Relaxed structures: Ac

In pure Ac, every Ac atom was replaced by Ag or La. Each began in the structure of Ac, and the atoms and the lattice relaxed within its symmetry.

Ac (Fm-3m), relaxed in optB86b-vdW (VASP):
{"group": "Fm-3m", "cell": {"a": 5.576}, "sites": [["Ac", "4a", 0, 0, 0]]}

Ac (Fm-3m), relaxed in rSCAN (VASP):
{"group": "Fm-3m", "cell": {"a": 5.699}, "sites": [["Ac", "4a", 0, 0, 0]]}

La (Fm-3m), relaxed in optB86b-vdW (VASP):
{"group": "Fm-3m", "cell": {"a": 5.199}, "sites": [["La", "4a", 0, 0, 0]]}

La (Fm-3m), relaxed in rSCAN (VASP):
{"group": "Fm-3m", "cell": {"a": 5.289}, "sites": [["La", "4a", 0, 0, 0]]}
